Trigonal CaIrGaAl from first principles

The starting structure is a calculated one from the Alexandria database (agm005192453).

Method
The geometry is from r2SCAN (our DFT code, 500 eV cutoff) under symmetry constraints. Values from PBEsol (our DFT code) follow a separate relaxation.

Computing times, on virtual CPUs of a shared Intel Xeon server
Method | k-points | One run
r2SCAN (our DFT code) | 11×11×11 | 2.2 min on 1 CPU
PBEsol (our DFT code) | 11×11×11 | 86 s on 1 CPU
OFR2 (VASP) | 11×11×11 | not given
r2SCAN+rVV10 (VASP) | 11×11×11 | not given
HSE06 (our DFT code) | 9×9×9 | 87 s on 6 CPUs
One run is the wall time to compute the 4-atom cell from scratch, at fixed geometry with those k-points, plus any analysis of its bands, orbitals and charges, which differs between methods.

The plasma energy is the unscreened one, from the bands' slopes on the Fermi surface, which was sampled on a fine grid of its own, and not on the k-mesh. It is not the plasmon's energy, which is shifted by transitions between bands. Among metals that have been measured, Drude fits to optical data mostly come within 10% of such values for simple and noble metals. They are up to about 40% lower for transition metals and their compounds, and lower still for strongly correlated ones. The mean over directions is a root mean square, and can be far from the value in any one direction: here the values in the basal plane and along c differ by a factor of up to 4.7. Spin-orbit coupling can matter with Ir: in tests on metals with 5d elements, it lowered the plasma energy by 5% typically and 17% at most. The resistivity is only the part that phonons cause in a perfect, ordered crystal, by the Boltzmann equation with harmonic phonons and no thermal expansion. In tests, half of 74 compounds measured 1.1 to 2 times r2SCAN's value, or 1.2 to 2.1 times PBEsol's, in part from their defects. A quarter measured more, carbides often several times as much, and a few about a third less than was computed. Spin-orbit coupling is left out, and can matter with Ir: in tests with Ta, W, Re, Ir and Pt, leaving it out put the resistivity 4 to 36% low. The mean over directions is the inverse of the mean conductivity, and is near a polycrystal's value.

Structure
The crystal is trigonal (R3m). Its primitive cell in fractional coordinates:
a, b, c = 4.29, 4.29, 5.8 Å; α, β, γ = 90°, 111.71°, 120°
Al 0.9343 0.4672 0.4015
Ca 0.9996 0.9998 0.9994
Ga 0.3911 0.1956 0.5867
Ir 0.6231 0.8116 0.4347

Stability
At 0 K, r2SCAN finds no imaginary vibration in a supercell of 256 atoms.

Properties
Method | Formation energy (eV/atom) | Volume per atom (Å³) | Resistivity from phonons at 300 K (mean over directions), in μΩ cm | Drude plasma energy (mean over directions), in eV
r2SCAN | −0.681 | 20.90 | 19.4 | 4.55
PBEsol | −0.576 | 20.47 | 21.3 | 4.39

It has no band gap in r2SCAN. It has none in HSE06 either.